Relaxed structures: Si

One point defect at a time was put into pure Si: Si vacancy (site 1 of 3); Si vacancy (site 2 of 3). The perfect cell has 36 atoms. Its lattice was held, and the atoms relaxed.

A neutral Si vacancy (site 1 of 3) in Si (Cmcm), 36-atom cell, spin-polarized, relaxed in r2SCAN (VASP):
35
Lattice="5.7441 5.3536 0 -5.7441 5.3536 0 0 0 12.6743" pbc="T T T"
Si 0.006 2.633 0.715
Si -1.921 7.987 0.715
Si 1.915 7.977 0.673
Si 1.915 5.691 1.137
Si -0.018 0.338 1.159
Si -1.897 5.692 1.159
Si -3.829 4.627 1.951
Si 0.02 4.631 2.029
Si 3.81 4.631 2.029
Si -3.829 4.659 4.261
Si 0.074 4.685 4.396
Si 3.755 4.685 4.396
Si 0.02 0.284 5.16
Si -1.934 5.638 5.16
Si 1.915 5.882 5.438
Si 0.021 2.605 5.61
Si -1.935 7.959 5.61
Si -1.951 2.595 6.913
Si 0.036 7.948 6.913
Si 1.915 2.698 7.069
Si -1.965 4.924 7.423
Si 0.05 10.278 7.423
Si 1.915 4.964 7.598
Si -3.829 6.041 8.329
Si -0.041 6.034 8.327
Si 3.87 6.034 8.327
Si -3.829 6.123 10.688
Si -0.011 6.138 10.678
Si 3.841 6.138 10.678
Si -1.909 5.069 11.54
Si 1.915 5.073 11.517
Si -0.006 10.423 11.54
Si -1.901 2.78 11.977
Si 1.915 2.778 11.98
Si -0.013 8.133 11.977

A neutral Si vacancy (site 2 of 3) in Si (Cmcm), 36-atom cell, spin-polarized, relaxed in r2SCAN (VASP):
35
Lattice="5.7441 5.3536 0 -5.7441 5.3536 0 0 0 12.6743" pbc="T T T"
Si 0.008 2.568 0.671
Si -1.922 7.921 0.671
Si 1.915 7.922 0.703
Si 0.005 0.272 1.114
Si -1.92 5.626 1.114
Si 1.915 5.625 1.145
Si -3.829 4.572 1.987
Si -0.005 4.562 1.987
Si 3.835 4.562 1.987
Si -3.829 4.621 4.343
Si -0.014 4.614 4.35
Si 3.844 4.614 4.35
Si 0.014 0.343 5.217
Si -1.929 5.697 5.217
Si 1.915 5.685 5.176
Si 1.915 7.976 5.647
Si 0.001 2.636 5.688
Si -1.916 7.989 5.688
Si -1.937 2.806 7.078
Si 1.915 2.777 7.076
Si 0.022 8.159 7.078
Si -1.985 5.113 7.521
Si 1.915 5.077 7.476
Si 0.07 10.466 7.521
Si -0.027 6.162 8.35
Si 3.857 6.162 8.35
Si -3.829 6.053 10.565
Si 0.004 6.086 10.691
Si 3.825 6.086 10.691
Si -1.932 5.006 11.479
Si 1.915 5 11.522
Si 0.018 10.36 11.479
Si 1.915 2.692 11.92
Si -1.919 2.725 11.978
Si 0.005 8.079 11.978
